Relaxed structures: Ge5Si7

In Ge5Si7, one Si atom in 14 (site 3 of 7) was replaced by B, P or Sn. All runs used one cell of 24 atoms, in which the atoms and the lattice relaxed.

Ge5Si7 (Pm), relaxed in r2SCAN:
{"group": "Pm", "cell": {"a": 5.53, "b": 3.913, "c": 11.739, "beta": 90.01}, "sites": [["Ge", "1a", 0.5042, 0, 0.6614], ["Ge", "1a", 0.7446, 0, 0.8366], ["Ge", "1b", 0.0036, 0.5, 0.835], ["Ge", "1b", 0.2442, 0.5, 0.6608], ["Ge", "1b", 0.2543, 0.5, 0.0067], ["Si", "1a", 0.4966, 0, 0.3321], ["Si", "1a", 0.5044, 0, 0.0064], ["Si", "1a", 0.7522, 0, 0.17], ["Si", "1a", 0.7528, 0, 0.4935], ["Si", "1b", 0.2515, 0.5, 0.3327], ["Si", "1b", 0.9953, 0.5, 0.4935], ["Si", "1b", 0.9962, 0.5, 0.1714]]}

Ge5Si7 (Pm), relaxed in PBEsol:
{"group": "Pm", "cell": {"a": 5.523, "b": 3.909, "c": 11.723, "beta": 90.02}, "sites": [["Ge", "1a", 0.5046, 0, 0.661], ["Ge", "1a", 0.7442, 0, 0.8367], ["Ge", "1b", 0.004, 0.5, 0.8351], ["Ge", "1b", 0.2438, 0.5, 0.6604], ["Ge", "1b", 0.2544, 0.5, 0.0072], ["Si", "1a", 0.4962, 0, 0.332], ["Si", "1a", 0.5047, 0, 0.0069], ["Si", "1a", 0.7525, 0, 0.1704], ["Si", "1a", 0.753, 0, 0.493], ["Si", "1b", 0.2519, 0.5, 0.3326], ["Si", "1b", 0.9949, 0.5, 0.493], ["Si", "1b", 0.9957, 0.5, 0.1718]]}

B substituting for Si (site 3 of 7) in Ge5Si7 (Pm), 1 in 14, relaxed in r2SCAN:
24
Lattice="-5.4497 3.8624 -0.0016 5.4497 3.8624 0.0016 -0.0034 -3.8624 -11.6271" pbc="T T T"
Si -2.762 -0.019 -11.471
Si 2.688 0.019 -11.47
Ge -1.398 1.931 -11.539
Ge -1.296 -1.931 -11.294
B 0.016 -1.931 -9.621
Si 1.196 -0.197 -9.647
Si -4.254 0.197 -9.649
Si 0.053 1.931 -9.635
Si 4.183 1.931 -8.006
Si -2.709 -0.022 -7.851
Si 2.741 0.022 -7.849
Si -1.387 1.931 -7.776
Si 0.014 -1.931 -6.002
Si 1.373 0.001 -5.93
Si 0.022 1.931 -5.886
Si 1.373 3.861 -5.93
Ge 4.145 1.931 -3.999
Ge -1.302 1.931 -3.891
Ge -2.755 3.862 -3.939
Ge 2.695 3.863 -3.937
Ge -4.03 3.864 -1.866
Ge 1.42 3.861 -1.864
Ge -0.027 5.794 -1.93
Ge -0.045 1.931 -1.798

B substituting for Si (site 3 of 7) in Ge5Si7 (Pm), 1 in 14, relaxed in PBEsol:
24
Lattice="-5.4403 3.8548 -0.0014 5.4403 3.8548 0.0014 -0.0029 -3.8548 -11.6089" pbc="T T T"
Ge -1.396 1.927 -11.513
Si -2.759 -0.023 -11.441
Si 2.681 0.023 -11.439
Ge -1.291 -1.927 -11.26
B 0.019 -1.927 -9.605
Si 1.185 -0.206 -9.628
Si -4.255 0.206 -9.629
Si 0.063 1.927 -9.614
Si 4.177 1.927 -8.007
Si -2.701 -0.026 -7.848
Si 2.739 0.026 -7.846
Si -1.387 1.927 -7.766
Si 0.014 -1.927 -6.007
Si 1.371 0.001 -5.93
Si 0.023 1.927 -5.881
Si 1.371 3.854 -5.93
Ge 4.142 1.927 -4.003
Ge -1.294 1.927 -3.883
Ge -2.754 3.854 -3.937
Ge 2.687 3.856 -3.936
Ge -4.018 3.857 -1.857
Ge 1.422 3.853 -1.856
Ge -0.031 5.782 -1.927
Ge -0.05 1.927 -1.783

P substituting for Si (site 3 of 7) in Ge5Si7 (Pm), 1 in 14, relaxed in r2SCAN:
24
Lattice="-5.4917 3.9266 -0.0124 5.4917 3.9266 0.0124 -0.0263 -3.9266 -11.6905" pbc="T T T"
Ge -1.472 -1.963 -11.593
Si -2.814 0.025 -11.598
Si 2.678 -0.025 -11.586
Ge -1.423 1.963 -11.616
P 0.006 -1.963 -9.682
Si -4.186 -0.011 -9.695
Si 1.305 0.011 -9.682
Si -0.018 1.963 -9.68
Si -2.737 0.007 -7.833
Si 2.755 -0.007 -7.821
Si -1.409 1.963 -7.793
Si 4.089 1.963 -7.821
Si -5.442 1.963 -5.976
Si 1.357 0.011 -5.924
Si 0.023 1.963 -5.918
Si 1.357 3.916 -5.924
Ge -1.345 1.963 -3.952
Ge 4.155 1.963 -3.988
Ge -2.766 3.929 -3.971
Ge 2.726 3.924 -3.959
Ge -0.009 1.963 -1.901
Ge -4.082 3.92 -1.916
Ge 1.41 3.933 -1.903
Ge -0.018 5.89 -1.946

P substituting for Si (site 3 of 7) in Ge5Si7 (Pm), 1 in 14, relaxed in PBEsol:
24
Lattice="-5.4824 3.9235 -0.01 5.4824 3.9235 0.01 -0.0213 -3.9235 -11.6713" pbc="T T T"
Ge -1.465 -1.962 -11.563
Si -2.805 0.028 -11.569
Si 2.678 -0.028 -11.559
Ge -1.413 1.962 -11.595
P 0.011 -1.962 -9.661
Si -4.181 -0.005 -9.673
Si 1.301 0.005 -9.663
Si -0.014 1.962 -9.659
Si -2.725 0.009 -7.821
Si 2.757 -0.009 -7.811
Si -1.404 1.962 -7.778
Si 4.081 1.962 -7.815
Si -5.428 1.962 -5.975
Si 1.355 0.011 -5.922
Si 0.028 1.962 -5.911
Si 1.355 3.912 -5.922
Ge 4.15 1.962 -3.994
Ge -2.76 3.925 -3.968
Ge 2.722 3.922 -3.958
Ge -1.337 1.962 -3.946
Ge -0.008 1.962 -1.891
Ge -4.07 3.915 -1.909
Ge 1.412 3.932 -1.899
Ge -0.02 5.885 -1.946

Sn substituting for Si (site 3 of 7) in Ge5Si7 (Pm), 1 in 14, relaxed in r2SCAN:
24
Lattice="-5.5759 3.9469 0.0002 5.5759 3.9469 -0.0002 0.0005 -3.9469 -11.8324" pbc="T T T"
Si -2.806 -0.004 -11.8
Si 2.77 0.004 -11.8
Ge -1.413 1.973 -11.744
Sn 0.026 -1.973 -9.809
Si -4.089 -0.12 -9.82
Si 1.487 0.12 -9.821
Si 0.032 1.973 -9.803
Si -2.767 -0.002 -7.856
Si 2.809 0.002 -7.856
Si -1.396 1.973 -7.902
Si 4.113 1.973 -7.722
Si 1.358 -0.007 -5.975
Si 0.024 1.973 -6.013
Si 1.358 3.954 -5.975
Si -5.555 1.973 -5.907
Ge -1.38 1.973 -4.066
Ge 4.199 1.973 -3.962
Ge -2.817 3.947 -4.006
Ge 2.759 3.946 -4.006
Ge -0.02 1.973 -2.047
Ge 1.404 3.94 -1.95
Ge -4.172 3.954 -1.95
Ge -0.023 5.92 -1.929
Ge -1.47 1.973 -0.103

Sn substituting for Si (site 3 of 7) in Ge5Si7 (Pm), 1 in 14, relaxed in PBEsol:
24
Lattice="-5.5676 3.9422 0.0002 5.5676 3.9422 -0.0002 0.0004 -3.9422 -11.8149" pbc="T T T"
Si -2.804 -0.003 -11.777
Si 2.764 0.003 -11.777
Ge -1.413 1.971 -11.719
Sn 0.027 -1.971 -9.789
Si -4.083 -0.122 -9.802
Si 1.484 0.122 -9.802
Si 0.031 1.971 -9.784
Si -1.397 1.971 -7.892
Si -2.761 -0.001 -7.844
Si 2.807 0.001 -7.844
Si 4.105 1.971 -7.706
Si 1.355 -0.007 -5.972
Si 0.027 1.971 -6.013
Si 1.355 3.949 -5.972
Si -5.544 1.971 -5.899
Ge -1.377 1.971 -4.069
Ge 4.194 1.971 -3.957
Ge -2.814 3.943 -4.004
Ge 2.753 3.941 -4.005
Ge -0.021 1.971 -2.049
Ge -4.163 3.949 -1.946
Ge 1.404 3.936 -1.946
Ge -0.024 5.913 -1.921
Ge -1.468 1.971 -0.101
